Crystal record: W3TiS5Se3 (P3m1)

W3TiS5Se3 was built from W3VS5Se3 (P3m1; itself made from WS2 by substitution) by replacing V by Ti.

Structure relaxed by rev-vdW-DF2 in the program VASP. Also run on that structure: r2SCAN (VASP).

Computing times, on virtual CPUs of a shared Intel Xeon server
Method | k-points | One run
rev-vdW-DF2 (VASP) | 12×12×2 | 2.9 min on 12 CPUs
r2SCAN (VASP) | 12×12×2 | 21 min on 4 CPUs
HSE06 (VASP) | 7×7×1 | 14 min on 16 CPUs
One run is the wall time to compute the 12-atom cell from scratch, at fixed geometry with those k-points, plus any analysis of its bands, orbitals and charges, which differs between methods.

The formation energy's elemental references include the S8 molecule. The density of states is a broadened average over interpolated bands, and can be 20% or more from the value at the Fermi level itself.

data_W3TiS5Se3
_symmetry_space_group_name_H-M 'P3m1'
_symmetry_Int_Tables_number 156
_cell_length_a 3.25
_cell_length_b 3.25
_cell_length_c 25.151
_cell_angle_alpha 90
_cell_angle_beta 90
_cell_angle_gamma 120
loop_
_atom_site_label
_atom_site_fract_x
_atom_site_fract_y
_atom_site_fract_z
S1 0 0 0.444
S2 0 0 0.8081
S3 0.3333 0.6667 0.5643
S4 0 0 0.9314
S5 0.3333 0.6667 0.6875
Ti1 0.3333 0.6667 0.3855
Se1 0 0 0.3167
Se2 0.3333 0.6667 0.0545
Se3 0.3333 0.6667 0.1902
W1 0 0 0.1223
W2 0 0 0.6259
W3 0.3333 0.6667 0.8697

Formation energy (eV/atom): rev-vdW-DF2 gives −0.895
Volume per atom (Å³): rev-vdW-DF2 gives 19.17
Density of states within 0.4 eV of E_F (states/eV per atom): rev-vdW-DF2 gives 0.20, r2SCAN gives 0.16

It has no band gap in rev-vdW-DF2, and the states at the Fermi level are mainly Ti d and W d.